Relaxed structures: Y2Sc3N5

In Y2Sc3N5, every Y atom was replaced by Al, Ga or In. Each began in the structure of Y2Sc3N5, and the atoms and the lattice relaxed within its symmetry.

Y2Sc3N5 (C2/m), relaxed in HSE06 (our DFT code):
{"group": "C2/m", "cell": {"a": 10.911, "b": 3.296, "c": 8.089, "beta": 119.62}, "sites": [["N", "2a", 0, 0, 0], ["N", "4i", 0.1047, 0.5, 0.4087], ["N", "4i", 0.1992, 0, 0.7842], ["Sc", "2c", 0, 0, 0.5], ["Sc", "4i", 0.2062, 0, 0.3104], ["Y", "4i", 0.0971, 0.5, 0.8955]]}

Y2Sc3N5 (C2/m), relaxed in mBEEF (VASP):
{"group": "C2/m", "cell": {"a": 10.967, "b": 3.311, "c": 8.123, "beta": 119.57}, "sites": [["N", "2a", 0, 0, 0], ["N", "4i", 0.1041, 0.5, 0.4074], ["N", "4i", 0.1994, 0, 0.7857], ["Sc", "2c", 0, 0, 0.5], ["Sc", "4i", 0.205, 0, 0.3084], ["Y", "4i", 0.0971, 0.5, 0.8953]]}

Y2Sc3N5 (C2/m), relaxed in LC-ωPBE (our DFT code):
{"group": "C2/m", "cell": {"a": 10.893, "b": 3.289, "c": 8.074, "beta": 119.63}, "sites": [["N", "2a", 0, 0, 0], ["N", "4i", 0.1047, 0.5, 0.4088], ["N", "4i", 0.1993, 0, 0.7843], ["Sc", "2c", 0, 0, 0.5], ["Sc", "4i", 0.2062, 0, 0.3104], ["Y", "4i", 0.0972, 0.5, 0.8957]]}

Al2Sc3N5 (C2/m), relaxed in HSE06 (our DFT code):
{"group": "C2/m", "cell": {"a": 10.154, "b": 3.069, "c": 7.495, "beta": 119.68}, "sites": [["Al", "4i", 0.103, 0.5, 0.9011], ["N", "2a", 0, 0, 0], ["N", "4i", 0.094, 0.5, 0.3892], ["N", "4i", 0.2002, 0, 0.8175], ["Sc", "2c", 0, 0, 0.5], ["Sc", "4i", 0.1964, 0, 0.2892]]}

Al2Sc3N5 (C2/m), relaxed in mBEEF (VASP):
{"group": "C2/m", "cell": {"a": 10.192, "b": 3.081, "c": 7.53, "beta": 119.82}, "sites": [["Al", "4i", 0.1035, 0.5, 0.9014], ["N", "2a", 0, 0, 0], ["N", "4i", 0.0935, 0.5, 0.3883], ["N", "4i", 0.2001, 0, 0.8193], ["Sc", "2c", 0, 0, 0.5], ["Sc", "4i", 0.1969, 0, 0.2895]]}

Al2Sc3N5 (C2/m), relaxed in LC-ωPBE (our DFT code):
{"group": "C2/m", "cell": {"a": 10.124, "b": 3.059, "c": 7.473, "beta": 119.69}, "sites": [["Al", "4i", 0.103, 0.5, 0.9013], ["N", "2a", 0, 0, 0], ["N", "4i", 0.094, 0.5, 0.3892], ["N", "4i", 0.2003, 0, 0.8172], ["Sc", "2c", 0, 0, 0.5], ["Sc", "4i", 0.1963, 0, 0.2892]]}

Ga2Sc3N5 (C2/m), relaxed in HSE06 (our DFT code):
{"group": "C2/m", "cell": {"a": 10.302, "b": 3.113, "c": 7.558, "beta": 119.32}, "sites": [["Ga", "4i", 0.1021, 0.5, 0.8985], ["N", "2a", 0, 0, 0], ["N", "4i", 0.0986, 0.5, 0.3969], ["N", "4i", 0.1999, 0, 0.8107], ["Sc", "2c", 0, 0, 0.5], ["Sc", "4i", 0.1956, 0, 0.2899]]}

Ga2Sc3N5 (C2/m), relaxed in r2SCAN (our DFT code):
{"group": "C2/m", "cell": {"a": 10.324, "b": 3.119, "c": 7.572, "beta": 119.26}, "sites": [["Ga", "4i", 0.1019, 0.5, 0.8983], ["N", "2a", 0, 0, 0], ["N", "4i", 0.0988, 0.5, 0.397], ["N", "4i", 0.1996, 0, 0.8108], ["Sc", "2c", 0, 0, 0.5], ["Sc", "4i", 0.1958, 0, 0.29]]}

Ga2Sc3N5 (C2/m), relaxed in mBEEF (VASP):
{"group": "C2/m", "cell": {"a": 10.358, "b": 3.128, "c": 7.592, "beta": 119.14}, "sites": [["Ga", "4i", 0.1025, 0.5, 0.9017], ["N", "2a", 0, 0, 0], ["N", "4i", 0.0994, 0.5, 0.3974], ["N", "4i", 0.199, 0, 0.8113], ["Sc", "2c", 0, 0, 0.5], ["Sc", "4i", 0.1977, 0, 0.2915]]}

Ga2Sc3N5 (C2/m), relaxed in LC-ωPBE (our DFT code):
{"group": "C2/m", "cell": {"a": 10.245, "b": 3.096, "c": 7.516, "beta": 119.42}, "sites": [["Ga", "4i", 0.102, 0.5, 0.8987], ["N", "2a", 0, 0, 0], ["N", "4i", 0.0977, 0.5, 0.3955], ["N", "4i", 0.2, 0, 0.8119], ["Sc", "2c", 0, 0, 0.5], ["Sc", "4i", 0.1956, 0, 0.2893]]}

In2Sc3N5 (C2/m), relaxed in HSE06 (our DFT code):
{"group": "C2/m", "cell": {"a": 10.667, "b": 3.223, "c": 7.847, "beta": 119.11}, "sites": [["In", "4i", 0.0989, 0.5, 0.8959], ["N", "2a", 0, 0, 0], ["N", "4i", 0.1047, 0.5, 0.4085], ["N", "4i", 0.2005, 0, 0.7917], ["Sc", "2c", 0, 0, 0.5], ["Sc", "4i", 0.2005, 0, 0.3009]]}

In2Sc3N5 (C2/m), relaxed in mBEEF (VASP):
{"group": "C2/m", "cell": {"a": 10.728, "b": 3.24, "c": 7.897, "beta": 119.04}, "sites": [["In", "4i", 0.0997, 0.5, 0.8971], ["N", "2a", 0, 0, 0], ["N", "4i", 0.1045, 0.5, 0.4078], ["N", "4i", 0.2003, 0, 0.7923], ["Sc", "2c", 0, 0, 0.5], ["Sc", "4i", 0.199, 0, 0.3004]]}

In2Sc3N5 (C2/m), relaxed in LC-ωPBE (our DFT code):
{"group": "C2/m", "cell": {"a": 10.607, "b": 3.204, "c": 7.801, "beta": 119.21}, "sites": [["In", "4i", 0.099, 0.5, 0.8965], ["N", "2a", 0, 0, 0], ["N", "4i", 0.1039, 0.5, 0.4071], ["N", "4i", 0.2005, 0, 0.7936], ["Sc", "2c", 0, 0, 0.5], ["Sc", "4i", 0.2003, 0, 0.3002]]}

In2Sc3N5 (C2/m), held on the lattice of Y2Sc3N5, relaxed in HSE06 (our DFT code):
{"group": "C2/m", "cell": {"a": 10.911, "b": 3.296, "c": 8.088, "beta": 119.62}, "sites": [["In", "4i", 0.0988, 0.5, 0.8964], ["N", "2a", 0, 0, 0], ["N", "4i", 0.1049, 0.5, 0.4087], ["N", "4i", 0.2001, 0, 0.7912], ["Sc", "2c", 0, 0, 0.5], ["Sc", "4i", 0.2012, 0, 0.3019]]}

In2Sc3N5 (C2/m), held on the lattice of Y2Sc3N5, relaxed in PBEsol (our DFT code):
{"group": "C2/m", "cell": {"a": 10.854, "b": 3.28, "c": 8.045, "beta": 119.6}, "sites": [["In", "4i", 0.0984, 0.5, 0.8956], ["N", "2a", 0, 0, 0], ["N", "4i", 0.1058, 0.5, 0.4104], ["N", "4i", 0.2001, 0, 0.7895], ["Sc", "2c", 0, 0, 0.5], ["Sc", "4i", 0.2017, 0, 0.3026]]}

In2Sc3N5 (C2/m), held on the lattice of Y2Sc3N5, relaxed in r2SCAN (our DFT code):
{"group": "C2/m", "cell": {"a": 10.937, "b": 3.304, "c": 8.109, "beta": 119.62}, "sites": [["In", "4i", 0.0986, 0.5, 0.8964], ["N", "2a", 0, 0, 0], ["N", "4i", 0.1052, 0.5, 0.4092], ["N", "4i", 0.1999, 0, 0.7908], ["Sc", "2c", 0, 0, 0.5], ["Sc", "4i", 0.2018, 0, 0.3025]]}

In2Sc3N5 (C2/m), held on the lattice of Y2Sc3N5, relaxed in mBEEF (VASP):
{"group": "C2/m", "cell": {"a": 10.966, "b": 3.311, "c": 8.123, "beta": 119.57}, "sites": [["In", "4i", 0.0997, 0.5, 0.8972], ["N", "2a", 0, 0, 0], ["N", "4i", 0.1046, 0.5, 0.4081], ["N", "4i", 0.2002, 0, 0.7916], ["Sc", "2c", 0, 0, 0.5], ["Sc", "4i", 0.2002, 0, 0.3017]]}

In2Sc3N5 (C2/m), held on the lattice of Y2Sc3N5, relaxed in LC-ωPBE (our DFT code):
{"group": "C2/m", "cell": {"a": 10.893, "b": 3.289, "c": 8.075, "beta": 119.63}, "sites": [["In", "4i", 0.099, 0.5, 0.8971], ["N", "2a", 0, 0, 0], ["N", "4i", 0.1039, 0.5, 0.4069], ["N", "4i", 0.2001, 0, 0.7937], ["Sc", "2c", 0, 0, 0.5], ["Sc", "4i", 0.2009, 0, 0.3009]]}
